Relaxed structures: W3Cr2

Films of W3Cr2 were cut with (001), (110) or (101) faces. Each has the bulk's composition, and bare surfaces. Indices refer to the conventional cell of the ordered crystal (P4/mmm). On the cubic axes of the simpler crystal in which Cr and W aren't told apart, (001) is of the type {100}, (110) is of the type {110} and (101) is of the type {510}. The in-plane lattice was held at the bulk's, and all atoms relaxed.

The (001) surface of W3Cr2 (P4/mmm), 7.6 Å film, relaxed in r2SCAN:
5
Lattice="3.0465 0 0 0 3.0465 0 0 0 18.9394" pbc="T T F"
W 0 0 6.618
Cr 1.523 1.523 7.957
W 0 0 9.47
Cr 1.523 1.523 10.982
W 0 0 12.321

The (001) surface of W3Cr2 (P4/mmm), 7.6 Å film, relaxed in PBEsol:
5
Lattice="3.0309 0 0 0 3.0309 0 0 0 18.9394" pbc="T T F"
W 0 0 6.62
Cr 1.515 1.515 7.967
W 0 0 9.47
Cr 1.515 1.515 10.972
W 0 0 12.319

The (110) surface of W3Cr2 (P4/mmm), 8.6 Å film, relaxed in r2SCAN:
40
Lattice="15.2371 0 0 0 4.3084 0 0 0 19.4295" pbc="T T F"
W 7.619 0 6.412
W 5.993 2.154 6.473
W 9.245 2.154 6.473
Cr 1.507 0 6.649
Cr 4.525 0 6.623
Cr 10.712 0 6.623
Cr 13.73 0 6.649
W 0 2.154 6.587
W 3.011 2.154 6.574
W 12.226 2.154 6.574
W 0 0 8.64
W 3.007 0 8.64
W 6.011 0 8.602
W 9.226 0 8.602
W 12.23 0 8.64
Cr 1.507 2.154 8.648
Cr 4.516 2.154 8.628
W 7.619 2.154 8.597
Cr 10.721 2.154 8.628
Cr 13.73 2.154 8.648
Cr 1.507 0 10.782
Cr 4.516 0 10.801
W 7.619 0 10.833
Cr 10.721 0 10.801
Cr 13.73 0 10.782
W 0 2.154 10.789
W 3.007 2.154 10.789
W 6.011 2.154 10.827
W 9.226 2.154 10.827
W 12.23 2.154 10.789
W 0 0 12.843
Cr 1.507 2.154 12.78
Cr 4.525 2.154 12.806
Cr 10.712 2.154 12.806
Cr 13.73 2.154 12.78
W 3.011 0 12.856
W 12.226 0 12.856
W 5.993 0 12.957
W 9.245 0 12.957
W 7.619 2.154 13.017

The (110) surface of W3Cr2 (P4/mmm), 8.6 Å film, relaxed in PBEsol:
40
Lattice="15.1647 0 0 0 4.2863 0 0 0 19.4295" pbc="T T F"
W 7.582 0 6.433
W 5.96 2.143 6.487
W 9.205 2.143 6.487
Cr 4.494 0 6.64
Cr 10.671 0 6.64
W 0 2.143 6.597
W 2.99 2.143 6.583
W 12.175 2.143 6.583
Cr 1.497 0 6.669
Cr 13.668 0 6.669
W 2.994 0 8.649
W 5.982 0 8.611
W 9.183 0 8.611
W 12.17 0 8.649
Cr 4.491 2.143 8.639
W 7.582 2.143 8.606
Cr 10.674 2.143 8.639
W 0 0 8.651
Cr 1.499 2.143 8.657
Cr 13.665 2.143 8.657
Cr 1.499 0 10.772
Cr 4.491 0 10.79
W 7.582 0 10.824
Cr 10.674 0 10.79
Cr 13.665 0 10.772
W 0 2.143 10.779
W 2.994 2.143 10.78
W 5.982 2.143 10.819
W 9.183 2.143 10.819
W 12.17 2.143 10.78
W 0 0 12.833
W 2.99 0 12.847
W 12.175 0 12.847
Cr 1.497 2.143 12.76
Cr 4.494 2.143 12.79
Cr 10.671 2.143 12.79
Cr 13.668 2.143 12.76
W 5.96 0 12.942
W 9.205 0 12.942
W 7.582 2.143 12.997

The (101) surface of W3Cr2 (P4/mmm), 11.9 Å film, spin-polarized, relaxed in r2SCAN:
40
Lattice="15.5387 0 0 0 3.0465 0 0 0 24.3051" pbc="T T F"
Cr 1.098 1.523 6.546
W 9.259 0 6.664
Cr 4.078 1.523 6.983
W 11.97 0 7.255
W 7.308 1.523 7.575
W 14.785 0 7.752
W 2.317 0 8.265
Cr 10.254 1.523 8.38
W 5.378 0 8.732
Cr 13.13 1.523 8.946
W 8.47 0 9.496
Cr 0.547 1.523 9.454
Cr 3.54 1.523 9.993
W 11.386 0 10.174
W 6.571 1.523 10.628
W 14.33 0 10.678
W 1.756 0 11.197
Cr 9.61 1.523 11.33
W 4.694 0 11.799
Cr 12.568 1.523 11.897
Cr 15.525 1.523 12.408
W 7.861 0 12.506
Cr 2.945 1.523 12.975
W 10.798 0 13.108
W 13.763 0 13.627
W 5.983 1.523 13.677
W 1.169 0 14.131
Cr 9.015 1.523 14.312
W 4.085 0 14.809
Cr 12.007 1.523 14.851
Cr 14.963 1.523 15.359
W 7.176 0 15.573
Cr 2.3 1.523 15.925
W 10.237 0 16.04
W 13.309 0 16.553
W 5.246 1.523 16.73
W 0.585 0 17.05
Cr 8.476 1.523 17.322
W 3.295 0 17.641
Cr 11.456 1.523 17.759

The (101) surface of W3Cr2 (P4/mmm), 11.9 Å film, spin-polarized, relaxed in PBEsol:
40
Lattice="15.4646 0 0 0 3.0309 0 0 0 24.3051" pbc="T T F"
W 9.214 0 6.691
Cr 1.019 1.515 6.772
Cr 4.045 1.515 7.177
W 11.888 0 7.264
W 7.259 1.515 7.588
W 14.759 0 7.753
W 2.292 0 8.262
Cr 10.201 1.515 8.387
W 5.322 0 8.741
Cr 13.073 1.515 8.948
W 8.421 0 9.508
Cr 0.546 1.515 9.508
Cr 3.518 1.515 10.033
W 11.337 0 10.173
W 6.539 1.515 10.635
W 14.261 0 10.683
W 1.745 0 11.21
Cr 9.57 1.515 11.31
W 4.668 0 11.796
Cr 12.509 1.515 11.884
Cr 15.45 1.515 12.421
W 7.826 0 12.509
Cr 2.925 1.515 12.995
W 10.749 0 13.095
W 13.698 0 13.622
W 5.955 1.515 13.67
W 1.157 0 14.132
Cr 8.977 1.515 14.272
W 4.074 0 14.798
Cr 11.948 1.515 14.797
Cr 14.886 1.515 15.357
W 7.173 0 15.564
Cr 2.294 1.515 15.918
W 10.202 0 16.043
W 13.2 0 16.552
W 5.235 1.515 16.717
W 0.607 0 17.041
Cr 8.45 1.515 17.128
Cr 11.476 1.515 17.533
W 3.28 0 17.614
